Relaxed structures: ZrSnSSe3

The amount of Sb in strained ZrSnSSe3 was varied, by putting it in place of one Se atom (site 3 of 3) in cells of 24 and 12 atoms. In each cell the atoms and the lattice normal to the strained plane relaxed.

ZrSnSSe3 (P3m1), under +2.4% of biaxial strain in the (0001) plane, relaxed in rev-vdW-DF2 (VASP):
{"group": "P3m1", "cell": {"a": 3.873, "c": 11.982}, "sites": [["S", "1a", 0, 0, 0.6181], ["Se", "1a", 0, 0, 0.1322], ["Se", "1c", "2/3", "1/3", 0.3763], ["Se", "1c", "2/3", "1/3", 0.866], ["Sn", "1b", "1/3", "2/3", 0.9991], ["Zr", "1b", "1/3", "2/3", 0.5082]]}

ZrSnSSe3 (P3m1), under +2.4% of biaxial strain in the (0001) plane, relaxed in LDA (ABINIT):
{"group": "P3m1", "cell": {"a": 3.873, "c": 11.461}, "sites": [["S", "1a", 0, 0, 0.6182], ["Se", "1a", 0, 0, 0.1354], ["Se", "1c", "2/3", "1/3", 0.3734], ["Se", "1c", "2/3", "1/3", 0.8651], ["Sn", "1b", "1/3", "2/3", 0.0003], ["Zr", "1b", "1/3", "2/3", 0.5076]]}

Sb substituting for Se (site 3 of 3) in ZrSnSSe3 (P3m1), under +2.4% of biaxial strain in the (0001) plane, 8.33% Sb, relaxed in rev-vdW-DF2 (VASP):
{"group": "P3m1", "cell": {"a": 7.746, "c": 11.778}, "sites": [["S", "1c", "2/3", "1/3", 0.6196], ["S", "3d", 0.1647, 0.3294, 0.6167], ["Sb", "1a", 0, 0, 0.3423], ["Se", "1a", 0, 0, 0.8688], ["Se", "1c", "2/3", "1/3", 0.1384], ["Se", "3d", 0.0031, 0.5016, 0.3726], ["Se", "3d", 0.1667, 0.3335, 0.1403], ["Se", "3d", 0.5023, 0.0046, 0.8667], ["Sn", "1b", "1/3", "2/3", 0.9984], ["Sn", "3d", 0.3335, 0.1667, 0.0039], ["Zr", "1b", "1/3", "2/3", 0.5084], ["Zr", "3d", 0.3402, 0.1701, 0.5078]]}

Sb substituting for Se (site 3 of 3) in ZrSnSSe3 (P3m1), under +2.4% of biaxial strain in the (0001) plane, 8.33% Sb, relaxed in LDA (CP2K):
{"group": "P3m1", "cell": {"a": 7.746, "c": 11.314}, "sites": [["S", "1c", "2/3", "1/3", 0.6211], ["S", "3d", 0.1641, 0.3282, 0.6174], ["Sb", "1a", 0, 0, 0.3412], ["Se", "1a", 0, 0, 0.8668], ["Se", "1c", "2/3", "1/3", 0.1387], ["Se", "3d", 0.0034, 0.5017, 0.372], ["Se", "3d", 0.166, 0.3321, 0.141], ["Se", "3d", 0.5018, 0.0035, 0.8655], ["Sn", "1b", "1/3", "2/3", 0.9983], ["Sn", "3d", 0.3334, 0.1667, 0.0031], ["Zr", "1b", "1/3", "2/3", 0.5103], ["Zr", "3d", 0.3415, 0.1707, 0.5088]]}

Sb substituting for Se (site 3 of 3) in ZrSnSSe3 (P3m1), under +2.4% of biaxial strain in the (0001) plane, 16.7% Sb, relaxed in rev-vdW-DF2 (VASP):
12
Lattice="-1.9366 3.3542 0 -1.9366 -3.3542 0 0 0 23.7757" pbc="T T T"
Sn -1.937 -1.118 0.063
Se 0 0 1.757
Sb -1.937 1.118 4.045
Zr -1.937 -1.118 6.107
S 0 0 7.327
Se -1.937 1.118 10.267
Sn -1.937 -1.118 11.866
Se 0 0 13.46
Se -1.937 1.118 16.382
Zr -1.937 -1.118 17.958
S 0 0 19.284
Se -1.937 1.118 22.253

Sb substituting for Se (site 3 of 3) in ZrSnSSe3 (P3m1), under +2.4% of biaxial strain in the (0001) plane, 16.7% Sb, relaxed in LDA (ABINIT):
12
Lattice="-1.9366 3.3542 0 -1.9366 -3.3542 0 0 0 22.8041" pbc="T T T"
Sn -1.937 -1.118 0.051
Se 0 0 1.709
Sb -1.937 1.118 3.86
Zr -1.937 -1.118 5.881
S 0 0 7.038
Se -1.937 1.118 9.85
Sn -1.937 -1.118 11.403
Se 0 0 12.949
Se -1.937 1.118 15.674
Zr -1.937 -1.118 17.208
S 0 0 18.482
Se -1.937 1.118 21.317
